Na3Li5S4 (Pm)

Na3Li5S4 was built from Li2S (Pnma) by replacing 37.5% of the Li by Na in an ordered pattern.

We optimised the atoms and lattice with plane-wave HSE06, keeping the symmetry. For comparison we relaxed it with r2SCAN, the machine-learned potential MACE-MPA-0+D3(BJ) and r2SCAN+D3(BJ)-ATM.

Computing times, on virtual CPUs of a shared Intel Xeon server
Method | k-points | One run
HSE06 | 3×4×3 | 4.1 min on 1 CPU
r2SCAN | 4×7×4 | 3.4 min on 1 CPU
r2SCAN+D3(BJ)-ATM | 4×7×4 | 2.5 min on 1 CPU
MACE-MPA-0+D3(BJ) | n/a | 1.1 s on 1 CPU
One run is the wall time to compute the 12-atom cell from scratch, at fixed geometry with those k-points, plus any analysis of its bands, orbitals and charges, which differs between methods. Semilocal runs correct the energies, forces and stresses of HSE06 for a coarse k-mesh, and a single run's time leaves them out.

An atom moved by 0.9 Å as the cell relaxed, so its bonds may not be those that it was built with. The formation energy's elemental references include the S8 molecule. The HSE06 k-mesh is coarse, which can put its gap about 0.05 eV off.

Property | HSE06 | r2SCAN | MACE-MPA-0+D3(BJ) | r2SCAN+D3(BJ)-ATM
Band gap (eV) | 3.87 | 3.45 | n/a | 3.54
Formation energy (eV/atom) | −1.274 | −1.356 | −1.288 | −1.408
Volume per atom (Å³) | 17.86 | 17.87 | 16.94 | 17.42
Bulk modulus (GPa) | n/a | n/a | 35 | n/a
Harmonic-mean electron mass (m_e) | n/a | 0.393 | n/a | 0.400
Shear modulus (GPa) | n/a | n/a | 14 | n/a

In HSE06 the gap is nearly direct.

At 0 K, HSE06 finds no imaginary vibration at the zone centre.

The crystal is monoclinic (Pm). Its primitive cell in POSCAR format:
Na3Li5S4
1.0
0 -0.0638 6.5806
4.0307 0 0
0 8.0811 -0.0708
Li Na S
5 3 4
Direct
0.5238 0.25 0.7023
0.5174 0.75 0.445
0.0218 0.75 0.0571
0.3646 0.75 0.9121
0.8634 0.75 0.584
0.0078 0.25 0.7826
0.6451 0.25 0.1064
0.1475 0.25 0.3966
0.722 0.25 0.4478
0.2381 0.75 0.6211
0.724 0.75 0.8764
0.2247 0.25 0.0686